Trigonal MgCdZn2Se4 from first principles

This crystal was derived from MgCdZn2S4 (R3m; itself made from ZnS by substitution) by replacing S by Se.

The geometry is from r2SCAN (our DFT code, 500 eV cutoff) under symmetry constraints. Single-point runs followed with the hybrid HSE06 (our DFT code). Values from PBEsol (our DFT code) follow a separate relaxation.

Computing times, on virtual CPUs of a shared AMD EPYC server
Method | k-points | One run
r2SCAN (our DFT code) | 7×7×7 | 1.8 min on 1 CPU
PBEsol (our DFT code) | 7×7×7 | 70 s on 1 CPU
r2SCAN+D3(BJ) (our DFT code) | 7×7×7 | 74 s on 2 CPUs
HSE06 (our DFT code) | 4×4×4 | 45 s on 2 CPUs
DSH (VASP) | 4×4×4 | not given
One run is the wall time to compute the 8-atom cell from scratch, at fixed geometry with those k-points, plus any analysis of its bands, orbitals and charges, which differs between methods. One run of DSH (VASP) leaves out the run for its permittivity.

The crystal is trigonal (R3m). Its primitive cell in fractional coordinates:
a, b, c = 4.13, 4.13, 13.804 Å; α, β, γ = 90°, 98.6°, 120°
Mg 0.8335 0.4168 0.2503
Se 0.7068 0.3534 0.0602
Se 0.2103 0.1051 0.3154
Se 0.0349 0.5175 0.5524
Se 0.8828 0.9414 0.8242
Zn 0.0027 0.0014 0.0041
Zn 0.3307 0.1653 0.496
Cd 0.1647 0.5824 0.7471

Mg has 4 Se at 2.54 to 2.58 Å; Zn has 4 Se at 2.45 to 2.50 Å; Cd has 4 Se at 2.61 to 2.65 Å.

Band gap (eV): r2SCAN gives 1.52, HSE06 gives 2.01, PBEsol gives 0.92
Formation energy (eV/atom): r2SCAN gives −0.956, PBEsol gives −0.757
Volume per atom (Å³): r2SCAN gives 25.11, PBEsol gives 24.70
Mean static permittivity: r2SCAN gives 9.1
Bulk modulus (GPa): PBEsol gives 56
Harmonic-mean electron mass (m_e): r2SCAN gives 0.137, PBEsol gives 0.098

In r2SCAN the gap is direct; the valence edge is mainly Se p; the conduction edge is mainly Zn s and Se s. The hybrid DSH in the program VASP disagrees on the band gap, giving 2.72 eV.

At 0 K, r2SCAN finds no imaginary vibration at the zone centre.